Relaxed structures: Nb2W2S7Se

In Nb2W2S7Se, a fraction x of the Nb atoms was replaced by V. Every composition used one cell of 12 atoms with 2 of these sites, and the atoms and the lattice relaxed.

V2W2S7Se (Pm), relaxed in PBE+D3(BJ) (GPAW):
{"group": "Pm", "cell": {"a": 5.488, "b": 3.163, "c": 11.897, "beta": 90.29}, "sites": [["S", "1a", 0.1584, 0, 0.6239], ["S", "1a", 0.1618, 0, 0.8799], ["S", "1a", 0.8381, 0, 0.1163], ["S", "1a", 0.8409, 0, 0.3745], ["S", "1b", 0.3262, 0.5, 0.1215], ["S", "1b", 0.6714, 0.5, 0.6244], ["S", "1b", 0.6736, 0.5, 0.879], ["Se", "1b", 0.3295, 0.5, 0.3869], ["V", "1a", 0.166, 0, 0.2454], ["V", "1a", 0.8287, 0, 0.7515], ["W", "1b", 0.3365, 0.5, 0.7516], ["W", "1b", 0.669, 0.5, 0.2452]]}
